Relaxed structures: BaPd2Au

Films of BaPd2Au with (11-20) faces were cut to different thicknesses. Each has the bulk's composition, and bare surfaces. Indices refer to the conventional cell of the ordered crystal (R-3m). The in-plane lattice was held at the bulk's, and all atoms relaxed.

The (11-20) surface of BaPd2Au (R-3m), 4.6 Å film, relaxed in r2SCAN:
8
Lattice="7.5148 -0.005 0 -1.7117 5.6349 0 0 0 15.311" pbc="T T F"
Au -0.856 2.817 6.42
Pd 4.954 0.683 6.551
Ba 2.902 2.815 6.572
Pd 0.849 4.946 6.551
Ba 0 0 8.739
Pd 5.463 2.127 8.76
Pd 0.34 3.503 8.76
Au 3.757 -0.003 8.891

The (11-20) surface of BaPd2Au (R-3m), 4.6 Å film, relaxed in PBEsol:
8
Lattice="7.436 0 0 -1.69 5.5744 0 0 0 15.311" pbc="T T F"
Au -0.845 2.787 6.43
Pd 4.896 0.685 6.557
Ba 2.873 2.787 6.615
Pd 0.85 4.89 6.557
Ba 0 0 8.696
Pd 5.413 2.103 8.754
Pd 0.333 3.472 8.754
Au 3.718 0 8.881

The (11-20) surface of BaPd2Au (R-3m), 4.6 Å film, relaxed in r2SCAN+SOC:
8
Lattice="7.5127 -0.022 0 -1.7239 5.6379 0 0 0 15.311" pbc="T T F"
Au -0.862 2.819 6.441
Pd 4.958 0.671 6.546
Pd 0.83 4.944 6.546
Ba 2.894 2.808 6.579
Ba 0 0 8.732
Pd 5.449 2.115 8.765
Pd 0.34 3.501 8.765
Au 3.756 -0.011 8.87

The (11-20) surface of BaPd2Au (R-3m), 6.9 Å film, relaxed in r2SCAN:
12
Lattice="7.5148 -0.005 0 -1.7117 5.6349 0 0 0 17.6221" pbc="T T F"
Ba 2.902 2.815 6.426
Pd 4.944 0.707 6.524
Au -0.856 2.817 6.484
Pd 0.859 4.923 6.524
Ba 0 0 8.811
Au 3.757 -0.003 8.811
Pd 5.396 2.19 8.811
Pd 0.407 3.44 8.811
Pd 4.944 0.707 11.098
Au -0.856 2.817 11.138
Pd 0.859 4.923 11.098
Ba 2.902 2.815 11.196

The (11-20) surface of BaPd2Au (R-3m), 6.9 Å film, relaxed in PBEsol:
12
Lattice="7.436 0 0 -1.69 5.5744 0 0 0 17.6221" pbc="T T F"
Pd 4.891 0.705 6.541
Au -0.845 2.787 6.504
Ba 2.873 2.787 6.477
Pd 0.855 4.869 6.541
Ba 0 0 8.811
Au 3.718 0 8.811
Pd 5.347 2.166 8.811
Pd 0.399 3.408 8.811
Pd 4.891 0.705 11.081
Au -0.845 2.787 11.118
Ba 2.873 2.787 11.145
Pd 0.855 4.869 11.081

The (11-20) surface of BaPd2Au (R-3m), 6.9 Å film, relaxed in r2SCAN+SOC:
12
Lattice="7.5127 -0.022 0 -1.7239 5.6379 0 0 0 17.6221" pbc="T T F"
Ba 2.894 2.808 6.432
Pd 4.945 0.694 6.529
Au -0.862 2.819 6.497
Pd 0.843 4.922 6.529
Ba 0 0 8.811
Au 3.756 -0.011 8.811
Pd 5.384 2.179 8.811
Pd 0.405 3.437 8.811
Pd 4.945 0.694 11.093
Au -0.862 2.819 11.125
Pd 0.843 4.922 11.093
Ba 2.894 2.808 11.19

The (11-20) surface of BaPd2Au (R-3m), 9.2 Å film, relaxed in r2SCAN:
16
Lattice="7.5148 -0.005 0 -1.7117 5.6349 0 0 0 19.9331" pbc="T T F"
Ba 2.902 2.815 6.449
Pd 4.939 0.703 6.514
Au -0.856 2.817 6.48
Pd 0.864 4.927 6.514
Ba 0 0 8.681
Au 3.757 -0.003 8.824
Pd 5.417 2.144 8.81
Pd 0.386 3.486 8.81
Pd 4.999 0.666 11.123
Au -0.856 2.817 11.109
Pd 0.804 4.964 11.123
Ba 2.902 2.815 11.252
Pd 5.477 2.107 13.42
Pd 0.326 3.523 13.42
Ba 0 0 13.484
Au 3.757 -0.003 13.453

The (11-20) surface of BaPd2Au (R-3m), 9.2 Å film, relaxed in PBEsol:
16
Lattice="7.436 0 0 -1.69 5.5744 0 0 0 19.9331" pbc="T T F"
Pd 4.887 0.701 6.54
Au -0.845 2.787 6.511
Ba 2.873 2.787 6.525
Pd 0.859 4.873 6.54
Ba 0 0 8.693
Au 3.718 0 8.833
Pd 5.367 2.121 8.82
Pd 0.379 3.453 8.82
Pd 4.942 0.666 11.113
Au -0.845 2.787 11.1
Pd 0.804 4.909 11.113
Ba 2.873 2.787 11.24
Ba 0 0 13.408
Au 3.718 0 13.422
Pd 5.422 2.086 13.393
Pd 0.324 3.488 13.393

The (11-20) surface of BaPd2Au (R-3m), 9.2 Å film, relaxed in r2SCAN+SOC:
16
Lattice="7.5127 -0.022 0 -1.7239 5.6379 0 0 0 19.9331" pbc="T T F"
Pd 4.941 0.692 6.52
Au -0.862 2.819 6.496
Ba 2.894 2.808 6.458
Pd 0.848 4.924 6.52
Ba 0 0 8.682
Au 3.756 -0.011 8.823
Pd 5.409 2.133 8.816
Pd 0.38 3.483 8.816
Pd 4.998 0.653 11.117
Au -0.862 2.819 11.11
Pd 0.791 4.963 11.117
Ba 2.894 2.808 11.251
Au 3.756 -0.011 13.437
Pd 5.466 2.094 13.413
Pd 0.322 3.522 13.413
Ba 0 0 13.475

The (11-20) surface of BaPd2Au (R-3m), 11.6 Å film, relaxed in r2SCAN+SOC:
20
Lattice="7.5127 -0.022 0 -1.7239 5.6379 0 0 0 22.2441" pbc="T T F"
Ba 2.894 2.808 6.39
Pd 4.934 0.7 6.519
Au -0.862 2.819 6.462
Pd 0.855 4.916 6.519
Ba 0 0 8.682
Au 3.756 -0.011 8.821
Pd 5.422 2.145 8.806
Pd 0.367 3.471 8.806
Pd 4.968 0.688 11.122
Au -0.862 2.819 11.122
Ba 2.894 2.808 11.122
Pd 0.821 4.928 11.122
Au 3.756 -0.011 13.423
Pd 5.422 2.145 13.438
Pd 0.367 3.471 13.438
Ba 0 0 13.562
Pd 4.934 0.7 15.725
Pd 0.855 4.916 15.725
Au -0.862 2.819 15.782
Ba 2.894 2.808 15.854
